Relaxed structures from a DFT study of Y on Si's site in GeSi (F-43m); ordered model, Y relaxed off the site

They can include metastable forms, forms that only their symmetry keeps from distorting, and reference structures, such as a clean host or a free molecule. Many lattices were held, and may come from another functional.

A supercell with the defect (32 Ge, 31 Si and 1 Y atoms, charge +1), relaxed in r2SCAN:
64
Lattice="0 11.1066 0 -11.1066 0 0 0 0 11.1066" pbc="T T T"
Ge -11.079 5.535 0.029
Ge -2.737 8.332 0.006
Ge -8.334 8.36 0.005
Ge -5.524 11.052 0.022
Ge -11.033 0.104 0.074
Si -4.165 1.374 1.389
Y -9.717 2.268 1.389
Si -6.875 4.184 1.382
Si -1.455 4.184 1.395
Si -9.718 6.964 1.389
Si -4.165 6.993 1.389
Si -6.984 9.752 1.423
Si -1.346 9.752 1.354
Ge -8.403 0.103 2.704
Ge -8.359 5.535 2.749
Ge -5.55 2.742 2.79
Ge -2.814 5.606 2.798
Ge -5.593 8.332 2.772
Ge -11.102 8.36 2.773
Ge -2.806 11.052 2.756
Ge -0.446 3.028 3.223
Si -9.684 9.752 4.123
Si -6.951 1.339 4.157
Si -9.725 4.184 4.232
Si -4.168 4.154 4.161
Si -6.949 6.909 4.158
Si -1.382 6.968 4.159
Si -4.19 9.689 4.17
Si -1.506 1.253 4.283
Ge -8.335 8.332 5.514
Ge -8.317 2.742 5.557
Ge -2.82 2.771 5.597
Ge -5.555 5.538 5.552
Ge -0.021 5.606 5.591
Ge -2.784 8.324 5.561
Ge -11.086 11.052 5.583
Ge -5.553 11.099 5.554
Si -4.165 1.35 6.942
Si -9.718 1.374 6.942
Si -6.946 4.154 6.939
Si -1.384 4.154 6.945
Si -4.165 6.924 6.942
Si -9.718 6.993 6.942
Si -6.937 9.689 6.917
Si -1.393 9.689 6.967
Ge -0.013 2.742 8.326
Ge -5.511 2.771 8.288
Ge -2.775 5.538 8.332
Ge -8.309 5.606 8.293
Ge -5.546 8.324 8.323
Ge -8.351 11.052 8.301
Ge -2.777 11.099 8.33
Ge -11.102 8.332 8.37
Si -6.824 1.253 9.601
Si -1.38 1.339 9.728
Si -9.712 4.184 9.652
Si -4.162 4.154 9.723
Si -1.381 6.909 9.726
Si -6.949 6.968 9.725
Si -4.14 9.689 9.714
Si -9.753 9.752 9.761
Ge -7.882 3.03 10.659
Ge -2.781 2.742 11.094
Ge -5.516 5.606 11.086

A supercell with the defect (108 Ge, 107 Si and 1 Y atoms, charge +1), relaxed in r2SCAN:
216
Lattice="0 16.6599 0 -16.6599 0 0 0 0 16.6599" pbc="T T T"
Ge -16.63 5.541 0.012
Ge -2.764 8.324 0.001
Ge -16.656 11.119 0.002
Ge -11.11 11.118 0
Ge -5.537 11.105 -0.001
Ge -13.889 13.913 0.006
Ge -2.769 13.897 0.009
Ge -11.079 16.624 0.014
Ge -16.602 0.097 0.061
Si -9.707 1.382 1.383
Si -4.18 1.382 1.393
Y -15.313 2.241 1.43
Si -12.424 4.179 1.372
Si -6.943 4.167 1.387
Si -1.454 4.189 1.379
Si -15.268 6.959 1.386
Si -9.692 6.966 1.393
Si -4.192 6.966 1.377
Si -12.495 9.728 1.391
Si -6.941 9.734 1.386
Si -1.385 9.726 1.384
Si -15.272 12.511 1.389
Si -9.726 12.503 1.391
Si -4.157 12.499 1.386
Si -12.528 15.307 1.417
Si -6.942 15.264 1.388
Si -1.357 15.302 1.357
Ge -13.944 0.098 2.72
Ge -13.895 5.541 2.747
Ge -11.097 2.748 2.79
Ge -5.565 2.773 2.777
Ge -8.326 5.555 2.777
Ge -2.823 5.597 2.802
Ge -11.114 8.326 2.771
Ge -5.564 8.346 2.784
Ge 0.001 8.343 2.776
Ge -13.884 11.119 2.774
Ge -8.342 11.107 2.775
Ge -2.771 11.114 2.775
Ge -16.654 13.911 2.772
Ge -11.119 13.901 2.77
Ge -5.562 13.868 2.775
Ge -2.806 16.623 2.756
Ge -8.329 16.652 2.777
Ge -0.481 3.08 3.259
Si -15.24 15.302 4.134
Si -12.493 1.342 4.166
Si -6.947 1.381 4.168
Si -15.262 4.188 4.231
Si -9.714 4.161 4.161
Si -4.184 4.156 4.176
Si -12.492 6.92 4.163
Si -6.945 6.946 4.166
Si -1.389 6.96 4.166
Si -15.267 9.726 4.163
Si -9.728 9.715 4.166
Si -4.163 9.728 4.163
Si -12.498 12.506 4.163
Si -6.951 12.486 4.167
Si -1.378 12.507 4.155
Si -9.722 15.269 4.168
Si -4.181 15.251 4.171
Si -1.525 1.275 4.302
Ge -13.884 8.324 5.541
Ge -16.658 11.115 5.548
Ge -11.112 11.112 5.547
Ge -13.891 13.897 5.546
Ge -11.09 0.001 5.571
Ge -13.863 2.744 5.57
Ge -8.33 2.774 5.554
Ge -2.859 2.773 5.636
Ge -11.102 5.541 5.554
Ge -5.562 5.56 5.559
Ge -0.025 5.597 5.6
Ge -8.334 8.332 5.553
Ge -2.782 8.343 5.559
Ge -5.555 11.107 5.555
Ge -8.335 13.878 5.552
Ge -2.776 13.875 5.553
Ge -16.638 16.623 5.583
Ge -5.565 16.648 5.557
Si -12.495 4.164 6.948
Si -6.946 4.163 6.943
Si -9.719 6.941 6.939
Si -4.165 6.942 6.942
Si -12.493 9.713 6.931
Si -6.942 9.716 6.942
Si -1.386 9.728 6.94
Si -15.269 12.499 6.935
Si -9.721 12.489 6.94
Si -4.167 12.491 6.944
Si -12.493 15.268 6.939
Si -6.95 15.26 6.944
Si -15.276 1.382 6.958
Si -9.71 1.387 6.952
Si -4.217 1.361 6.994
Si -1.399 4.156 6.961
Si -15.26 6.966 6.969
Si -1.394 15.251 6.958
Ge -11.104 2.774 8.332
Ge -5.572 2.781 8.349
Ge 0 2.773 8.342
Ge -13.878 5.557 8.337
Ge -8.33 5.555 8.328
Ge -2.782 5.56 8.339
Ge -11.104 8.332 8.325
Ge -5.553 8.33 8.331
Ge -0.007 8.346 8.341
Ge -13.882 11.105 8.314
Ge -8.329 11.106 8.329
Ge -2.778 11.107 8.333
Ge -16.657 13.868 8.339
Ge -11.107 13.879 8.326
Ge -5.554 13.88 8.331
Ge -2.78 16.648 8.342
Ge -13.878 16.651 8.334
Ge -8.327 16.656 8.333
Si -12.492 1.383 9.717
Si -6.941 1.38 9.718
Si -1.391 1.381 9.724
Si -15.27 4.167 9.72
Si -9.715 4.164 9.715
Si -4.166 4.163 9.723
Si -12.49 6.949 9.718
Si -6.941 6.939 9.718
Si -1.389 6.946 9.722
Si -15.269 9.734 9.718
Si -9.717 9.716 9.716
Si -4.165 9.716 9.719
Si -12.493 12.484 9.708
Si -6.942 12.491 9.719
Si -1.39 12.486 9.728
Si -15.271 15.263 9.719
Si -9.717 15.263 9.713
Si -4.167 15.26 9.727
Ge -13.88 2.774 11.1
Ge -8.307 2.78 11.084
Ge -2.777 2.774 11.107
Ge -11.099 5.56 11.1
Ge -5.551 5.555 11.107
Ge 0 5.555 11.104
Ge -13.876 8.349 11.096
Ge -8.327 8.33 11.104
Ge -2.776 8.332 11.111
Ge -16.658 11.107 11.119
Ge -11.103 11.107 11.103
Ge -5.552 11.106 11.106
Ge -13.88 13.868 11.095
Ge -8.328 13.881 11.106
Ge -2.775 13.878 11.112
Ge -11.101 16.652 11.098
Ge -5.555 16.656 11.104
Ge 0 16.652 11.106
Si -9.668 1.371 12.445
Si -15.266 1.382 12.484
Si -4.174 1.387 12.487
Si -12.483 4.158 12.48
Si -6.938 4.164 12.492
Si -1.384 4.161 12.492
Si -9.717 6.945 12.494
Si -4.162 6.941 12.496
Si -15.276 6.966 12.469
Si -12.496 9.73 12.496
Si -6.939 9.716 12.494
Si -1.389 9.715 12.505
Si -15.274 12.503 12.503
Si -9.716 12.492 12.493
Si -4.163 12.489 12.498
Si -12.49 15.252 12.478
Si -6.936 15.263 12.494
Si -1.391 15.269 12.499
Ge -11.029 2.773 13.807
Ge -13.858 5.598 13.839
Ge -2.794 0.002 13.867
Ge -0.013 2.748 13.874
Ge -5.555 2.774 13.881
Ge -2.777 5.541 13.879
Ge -8.322 5.56 13.876
Ge -16.654 8.326 13.891
Ge -11.099 8.344 13.876
Ge -5.547 8.332 13.881
Ge -13.882 11.118 13.888
Ge -8.325 11.107 13.88
Ge -2.77 11.112 13.889
Ge -16.653 13.901 13.896
Ge -11.105 13.878 13.882
Ge -5.549 13.879 13.884
Ge -13.896 16.624 13.857
Ge -8.321 16.652 13.879
Si -12.352 1.281 15.13
Si -15.255 4.179 15.201
Si -1.389 1.342 15.271
Si -6.94 1.383 15.269
Si -9.703 4.158 15.26
Si -4.171 4.164 15.272
Si -6.941 6.949 15.267
Si -1.386 6.92 15.269
Si -12.491 6.961 15.268
Si -15.274 9.728 15.273
Si -9.719 9.73 15.273
Si -4.154 9.713 15.27
Si -12.504 12.512 15.281
Si -6.93 12.484 15.27
Si -1.386 12.506 15.275
Si -15.3 15.307 15.305
Si -9.7 15.251 15.267
Si -4.161 15.268 15.27
Ge -13.481 2.976 16.258
Ge -2.793 2.744 16.64
Ge -11.062 5.598 16.635
Ge -8.322 2.774 16.657
Ge -5.559 5.557 16.656
Ge -13.878 8.346 16.655
Ge -8.318 8.349 16.653
Ge -8.318 13.868 16.657
Ge -5.557 16.651 16.655

A supercell with the defect (32 Ge, 31 Si and 1 Y atoms, charge +1), relaxed in HSE06 with r2SCAN's correction to the forces for the k-mesh:
64
Lattice="0 11.0927 0 -11.0927 0 0 0 0 11.0927" pbc="T T T"
Ge -11.063 5.536 0.028
Ge -2.73 8.328 0.004
Ge -8.322 8.357 0.003
Ge -5.516 11.04 0.023
Ge -11.01 0.121 0.081
Si -4.161 1.376 1.387
Y -9.707 2.303 1.387
Si -6.864 4.183 1.386
Si -1.457 4.183 1.389
Si -9.707 6.963 1.387
Si -4.161 6.992 1.387
Si -6.98 9.747 1.424
Si -1.341 9.747 1.35
Ge -8.4 0.121 2.691
Ge -8.348 5.536 2.743
Ge -2.802 11.04 2.748
Ge -5.542 2.739 2.788
Ge -2.81 5.603 2.793
Ge -5.588 8.328 2.768
Ge -11.089 8.357 2.769
Ge -0.454 3.041 3.228
Si -9.67 9.747 4.114
Si -6.942 1.335 4.152
Si -4.163 4.149 4.155
Si -9.708 4.183 4.23
Si -6.94 6.901 4.155
Si -1.38 6.961 4.153
Si -4.185 9.679 4.165
Si -1.505 1.248 4.278
Ge -8.303 2.739 5.549
Ge -5.546 5.532 5.545
Ge -8.323 8.328 5.503
Ge -5.544 11.088 5.547
Ge -2.812 2.769 5.586
Ge -0.02 5.603 5.583
Ge -2.779 8.316 5.552
Ge -11.068 11.04 5.575
Si -9.707 1.376 6.934
Si -4.161 1.352 6.934
Si -6.939 4.149 6.932
Si -1.382 4.149 6.936
Si -4.161 6.917 6.934
Si -9.707 6.992 6.934
Si -6.929 9.679 6.91
Si -1.392 9.679 6.958
Ge -0.015 2.739 8.315
Ge -5.506 2.769 8.279
Ge -2.772 5.532 8.319
Ge -8.298 5.603 8.281
Ge -5.539 8.316 8.312
Ge -8.343 11.04 8.289
Ge -2.774 11.088 8.317
Ge -11.088 8.328 8.361
Si -6.816 1.248 9.59
Si -9.705 4.183 9.637
Si -1.379 1.335 9.715
Si -4.158 4.149 9.712
Si -1.382 6.901 9.713
Si -6.941 6.961 9.715
Si -4.136 9.679 9.702
Si -9.744 9.747 9.753
Ge -7.864 3.041 10.637
Ge -2.776 2.739 11.077
Ge -5.508 5.603 11.071

A supercell with the defect (32 Ge, 31 Si and 1 Y atoms, charge +1), relaxed in PBEsol with r2SCAN's correction to the forces for the k-mesh:
64
Lattice="0 11.1205 0 -11.1205 0 0 0 0 11.1205" pbc="T T T"
Ge -2.767 2.76 0.01
Ge -5.453 5.678 0.003
Ge -2.692 8.466 0.02
Ge -5.57 11.085 0.046
Ge -10.82 0.232 0.127
Ge -0.086 5.555 0.052
Y -8.843 2.144 1.221
Si -1.26 9.89 1.343
Si -4.178 1.384 1.391
Si -6.838 4.317 1.449
Si -9.773 6.946 1.391
Si -4.1 7.076 1.397
Si -7.006 9.7 1.405
Si -1.453 4.14 1.46
Ge -0.05 2.645 2.744
Ge -5.573 2.754 2.798
Ge -8.415 5.537 2.808
Ge -2.84 5.575 2.801
Ge -5.587 8.314 2.816
Ge -0.05 8.342 2.765
Ge -2.776 11.112 2.776
Ge -8.397 10.967 2.884
Si -4.184 9.72 4.145
Si -7.009 1.359 4.169
Si -1.444 1.393 4.194
Si -9.841 4.1 4.165
Si -4.225 4.177 4.191
Si -7.005 6.928 4.177
Si -1.443 6.954 4.162
Si -9.827 9.677 4.233
Ge -0.045 5.572 5.549
Ge -0.062 0 5.603
Ge -8.379 2.778 5.564
Ge -2.809 2.808 5.583
Ge -5.621 5.544 5.597
Ge -8.35 8.323 5.592
Ge -2.813 8.332 5.577
Ge -5.547 11.09 5.562
Si -4.161 1.359 6.937
Si -9.823 6.978 6.925
Si -9.766 1.389 6.957
Si -7.021 4.157 6.991
Si -1.422 4.19 6.961
Si -4.219 6.948 6.953
Si -6.969 9.734 6.951
Si -1.439 9.713 6.976
Ge -0.062 2.765 8.34
Ge -8.464 5.566 8.344
Ge -8.404 11.07 8.327
Ge -5.586 2.73 8.361
Ge -2.823 5.568 8.357
Ge -5.592 8.333 8.358
Ge -0.046 8.329 8.366
Ge -2.784 11.112 8.382
Si -4.189 4.144 9.745
Si -7 6.923 9.723
Si -4.197 9.723 9.74
Si -7.025 1.267 9.77
Si -1.351 1.338 9.782
Si -9.859 4.144 9.784
Si -1.44 6.954 9.754
Si -9.804 9.734 9.754
Ge -7.479 3.633 10.253
Ge -8.379 8.323 11.112

A supercell with the defect (32 Ge, 31 Si and 1 Y atoms, charge +1), relaxed in PBEsol with r2SCAN's correction to the forces for the k-mesh:
64
Lattice="0 11.1205 0 -11.1205 0 0 0 0 11.1205" pbc="T T T"
Ge -11.087 5.539 0.033
Ge -8.344 8.382 0.004
Ge -2.724 8.35 0.001
Ge -5.526 11.053 0.031
Ge -10.998 0.169 0.121
Si -1.328 9.782 1.343
Si -4.171 1.377 1.391
Y -9.731 2.406 1.391
Si -6.882 4.187 1.384
Si -1.46 4.187 1.397
Si -9.731 6.981 1.391
Si -4.171 7.024 1.391
Si -7.014 9.782 1.438
Ge -8.462 0.169 2.658
Ge -8.373 5.539 2.746
Ge -2.814 11.053 2.748
Ge -5.558 2.743 2.796
Ge -2.818 5.623 2.796
Ge -11.115 8.382 2.775
Ge -5.616 8.35 2.778
Ge -0.483 3.051 3.263
Si -9.683 9.782 4.108
Si -6.971 1.335 4.15
Si -9.737 4.187 4.24
Si -4.167 4.156 4.16
Si -6.957 6.904 4.165
Si -1.381 6.979 4.161
Si -4.2 9.697 4.178
Si -1.509 1.22 4.289
Ge -8.341 8.35 5.504
Ge -8.323 2.743 5.562
Ge -2.812 2.77 5.593
Ge -5.558 5.534 5.561
Ge -0.015 5.623 5.598
Ge -2.788 8.332 5.568
Ge -11.089 11.053 5.594
Ge -5.562 11.118 5.558
Si -1.38 4.156 6.947
Si -6.943 9.697 6.922
Si -9.731 1.377 6.951
Si -4.171 1.355 6.951
Si -6.962 4.156 6.955
Si -4.171 6.926 6.951
Si -9.731 7.024 6.951
Si -1.398 9.697 6.98
Ge -0.016 2.743 8.338
Ge -5.527 2.77 8.307
Ge -2.781 5.534 8.338
Ge -8.324 5.623 8.302
Ge -5.552 8.332 8.332
Ge -8.371 11.053 8.306
Ge -2.778 11.118 8.342
Ge -11.119 8.35 8.396
Si -6.832 1.22 9.613
Si -9.725 4.187 9.662
Si -4.175 4.156 9.742
Si -1.385 6.904 9.737
Si -6.961 6.979 9.741
Si -4.141 9.697 9.724
Si -1.37 1.335 9.751
Si -9.779 9.782 9.794
Ge -7.857 3.051 10.637
Ge -2.782 2.743 11.103
Ge -5.521 5.623 11.104
